Relaxed structures: URuGa

Films of URuGa with (10-10) faces were cut to different thicknesses. Each has the bulk's composition, and bare surfaces. Indices refer to the conventional cell of the ordered crystal (P-62m). The in-plane lattice was held at the bulk's, and all atoms relaxed.

URuGa (P-62m), spin-polarized, relaxed in PBEsol:
{"group": "P-62m", "cell": {"a": 6.685, "c": 4.063}, "sites": [["Ga", "3f", 0, 0.7636, 0], ["Ru", "1b", 0, 0, 0.5], ["Ru", "2c", "1/3", "2/3", 0], ["U", "3g", 0, 0.424, 0.5]]}

URuGa (P-62m), spin-polarized, relaxed in r2SCAN (doubtful):
{"group": "P-62m", "cell": {"a": 6.858, "c": 4.048}, "sites": [["Ga", "3f", 0, 0.7648, 0], ["Ru", "1b", 0, 0, 0.5], ["Ru", "2c", "1/3", "2/3", 0], ["U", "3g", 0, 0.4249, 0.5]]}

The (10-10) surface of URuGa (P-62m), 5.8 Å film, spin-polarized, relaxed in PBEsol:
9
Lattice="4.0632 0 0 0 6.6849 0 0 0 17.9092" pbc="T T F"
U 2.032 1.772 6.726
Ru 0 0.128 7.063
Ga 0 4.169 7.426
Ga 0 1.789 8.955
Ru 2.032 3.35 8.955
U 2.032 6.121 8.955
Ga 0 4.169 10.484
Ru 0 0.128 10.846
U 2.032 1.772 11.183

The (10-10) surface of URuGa (P-62m), 5.8 Å film, spin-polarized, relaxed in r2SCAN:
9
Lattice="4.0485 0 0 0 6.8575 0 0 0 17.9092" pbc="T T F"
U 2.024 1.892 6.637
Ru 0 0.095 7.022
Ga 0 4.288 7.505
Ga 0 1.761 8.955
Ru 2.024 3.368 8.955
U 2.024 6.321 8.955
Ga 0 4.288 10.405
Ru 0 0.095 10.887
U 2.024 1.892 11.272

The (10-10) surface of URuGa (P-62m), 11.6 Å film, spin-polarized, relaxed in PBEsol:
18
Lattice="4.0632 0 0 0 6.6849 0 0 0 23.6987" pbc="T T F"
U 2.032 1.826 6.787
Ru 0 0.153 7.084
Ga 0 4.202 7.321
Ru 2.032 3.306 8.823
U 2.032 6.156 8.836
Ga 0 1.721 9.086
Ga 0 4.158 10.186
Ru 0 6.674 11.029
U 2.032 1.887 11.477
U 2.032 5.23 12.222
Ru 0 3.331 12.669
Ga 0 0.816 13.513
Ga 0 5.063 14.613
U 2.032 2.814 14.863
Ru 2.032 6.649 14.876
Ga 0 0.859 16.378
Ru 0 3.495 16.615
U 2.032 5.168 16.911

The (10-10) surface of URuGa (P-62m), 11.6 Å film, spin-polarized, relaxed in r2SCAN (doubtful):
18
Lattice="4.0485 0 0 0 6.8575 0 0 0 23.6987" pbc="T T F"
U 2.024 1.899 6.593
Ru 0 0.157 6.925
Ga 0 4.285 7.329
Ru 2.024 3.4 8.795
U 2.024 6.266 8.759
Ga 0 1.753 8.956
Ga 0 4.248 10.186
Ru 0 0.041 10.985
U 2.024 1.953 11.45
U 2.024 5.382 12.248
Ru 0 3.47 12.714
Ga 0 0.82 13.513
Ga 0 5.181 14.742
U 2.024 2.837 14.94
Ru 2.024 6.828 14.903
Ga 0 0.856 16.369
Ru 0 3.586 16.774
U 2.024 5.327 17.106

The (10-10) surface of URuGa (P-62m), 17.4 Å film, spin-polarized, relaxed in PBEsol:
27
Lattice="4.0632 0 0 0 6.6849 0 0 0 29.4882" pbc="T T F"
U 2.032 1.736 6.766
Ru 0 0.067 7.082
Ga 0 4.118 7.307
Ru 2.032 3.209 8.803
U 2.032 6.078 8.829
Ga 0 1.639 9.085
Ga 0 4.079 10.172
Ru 0 6.542 10.987
U 2.032 1.915 11.435
U 2.032 5.336 12.286
Ru 0 3.556 12.723
Ga 0 0.95 13.37
Ru 2.032 0.241 14.744
U 2.032 2.965 14.744
Ga 0 5.248 14.744
Ga 0 0.95 16.118
Ru 0 3.556 16.766
U 2.032 5.336 17.202
U 2.032 1.915 18.053
Ru 0 6.542 18.501
Ga 0 4.079 19.316
Ga 0 1.639 20.403
Ru 2.032 3.209 20.685
U 2.032 6.078 20.659
Ga 0 4.118 22.181
Ru 0 0.067 22.406
U 2.032 1.736 22.722

The (10-10) surface of URuGa (P-62m), 17.4 Å film, spin-polarized, relaxed in r2SCAN (doubtful):
27
Lattice="4.0485 0 0 0 6.8575 0 0 0 29.4882" pbc="T T F"
U 2.024 1.859 6.506
Ru 0 0.018 6.888
Ga 0 4.212 7.297
U 2.024 6.264 8.702
Ru 2.024 3.304 8.76
Ga 0 1.688 8.863
Ga 0 4.204 10.113
Ru 0 6.764 10.855
U 2.024 1.961 11.325
U 2.024 5.454 12.203
Ru 0 3.61 12.721
Ga 0 0.93 13.337
Ru 2.024 0.191 14.744
U 2.024 3.04 14.744
Ga 0 5.379 14.744
Ga 0 0.93 16.151
Ru 0 3.61 16.767
U 2.024 5.454 17.285
U 2.024 1.961 18.163
Ru 0 6.764 18.633
Ga 0 4.204 19.375
Ga 0 1.688 20.625
Ru 2.024 3.304 20.728
U 2.024 6.264 20.786
Ga 0 4.212 22.191
Ru 0 0.018 22.6
U 2.024 1.859 22.982
